Crystal record: Sr2MgBi2 (Cmc21)

The starting structure is a calculated one from the Open Quantum Materials Database.

Structure relaxed by r2SCAN in the program VASP. Also run on that structure: QSGW (VASP). Relaxed separately: PBEsol (VASP).

Computing times, on virtual CPUs of a shared Intel Xeon server
Method | k-points | One run
r2SCAN (VASP) | 5×3×5 | not given
PBEsol (VASP) | 5×3×5 | not given
GLLB-SC (GPAW) | 5×3×5 | 3.9 min on 4 CPUs
HSE06 (VASP) | 3×2×3 | not given
DD-r2SCANH (VASP) | 3×2×3 | not given
QSGW (VASP) | 2×1×2 | not given
One run is the wall time to compute the 10-atom cell from scratch, at fixed geometry with those k-points, plus any analysis of its bands, orbitals and charges, which differs between methods. One run of DD-r2SCANH (VASP) leaves out the run for its permittivity.

The QSGW gap is rough, as its basis and k-mesh aren't fully converged. QSGW tends to overestimate gaps. Spin-orbit coupling is left out of the properties listed below, though the crystal holds Bi.

Property | Method and value
Band gap (eV) | r2SCAN gives 1.01, QSGW gives 1.29, PBEsol gives 0.50
Formation energy (eV/atom) | r2SCAN gives −0.972, PBEsol gives −0.810
Volume per atom (Å³) | r2SCAN gives 35.93, PBEsol gives 34.66
Bulk modulus (GPa) | r2SCAN gives 30, PBEsol gives 29
Harmonic-mean electron mass (m_e) | r2SCAN gives 0.094, PBEsol gives 0.054
Harmonic-mean hole mass (m_e) | r2SCAN gives 0.22, PBEsol gives 0.14

In r2SCAN the gap is direct; the valence edge is mainly Bi p. Local-orbital LDA in the program SIESTA disagrees on the harmonic-mean hole mass, giving 0.46 m_e.

At 0 K, PBEsol finds no imaginary vibration at the zone centre.

The crystal is orthorhombic (Cmc21). Its primitive cell in extended XYZ format, in Å:
10
Lattice="4.8701 0 0 0 0 8.1063 2.435 -9.1022 0" pbc="T T T"
Mg 2.435 -1.724 5.33
Mg 4.87 -7.379 1.277
Sr 2.435 -8.591 4.063
Sr 4.87 -0.511 0.01
Sr 2.435 -5.414 6.741
Sr 4.87 -3.688 2.688
Bi 2.435 -5.971 2.009
Bi 4.87 -3.131 6.062
Bi 2.435 -1.184 2.345
Bi 4.87 -7.918 6.399